Relaxed structures: Be12V

Biaxial strain was applied to Be12V in the (001) plane. Positive strain is tensile. The atoms and the rest of the lattice relaxed, so that the only stress is the imposed one.

Be12V (I4/mmm), spin-polarized, relaxed in PBEsol (GPAW):
{"group": "I4/mmm", "cell": {"a": 7.219, "c": 4.147}, "sites": [["Be", "8f", 0.25, 0.25, 0.25], ["Be", "8i", 0, 0.3488, 0], ["Be", "8j", 0, 0.2113, 0.5], ["V", "2a", 0, 0, 0]]}

Be12V (I4/mmm), -1% biaxial strain in the (001) plane, spin-polarized, relaxed in PBEsol (GPAW):
{"group": "I4/mmm", "cell": {"a": 7.147, "c": 4.161}, "sites": [["Be", "8f", 0.25, 0.25, 0.25], ["Be", "8i", 0, 0.3487, 0], ["Be", "8j", 0, 0.2113, 0.5], ["V", "2a", 0, 0, 0]]}

Be12V (I4/mmm), -0.5% biaxial strain in the (001) plane, spin-polarized, relaxed in PBEsol (GPAW):
{"group": "I4/mmm", "cell": {"a": 7.183, "c": 4.154}, "sites": [["Be", "8f", 0.25, 0.25, 0.25], ["Be", "8i", 0, 0.3488, 0], ["Be", "8j", 0, 0.2113, 0.5], ["V", "2a", 0, 0, 0]]}

Be12V (I4/mmm), +0.5% biaxial strain in the (001) plane, spin-polarized, relaxed in PBEsol (GPAW):
{"group": "I4/mmm", "cell": {"a": 7.255, "c": 4.141}, "sites": [["Be", "8f", 0.25, 0.25, 0.25], ["Be", "8i", 0, 0.3488, 0], ["Be", "8j", 0, 0.2112, 0.5], ["V", "2a", 0, 0, 0]]}

Be12V (I4/mmm), +1% biaxial strain in the (001) plane, spin-polarized, relaxed in PBEsol (GPAW):
{"group": "I4/mmm", "cell": {"a": 7.291, "c": 4.137}, "sites": [["Be", "8f", 0.25, 0.25, 0.25], ["Be", "8i", 0, 0.3489, 0], ["Be", "8j", 0, 0.2111, 0.5], ["V", "2a", 0, 0, 0]]}

Be12V (I4/mmm), +1% biaxial strain in the (001) plane, other dimensions held, spin-polarized, relaxed in PBEsol (GPAW):
{"group": "I4/mmm", "cell": {"a": 7.291, "c": 4.147}, "sites": [["Be", "8f", 0.25, 0.25, 0.25], ["Be", "8i", 0, 0.3488, 0], ["Be", "8j", 0, 0.2111, 0.5], ["V", "2a", 0, 0, 0]]}
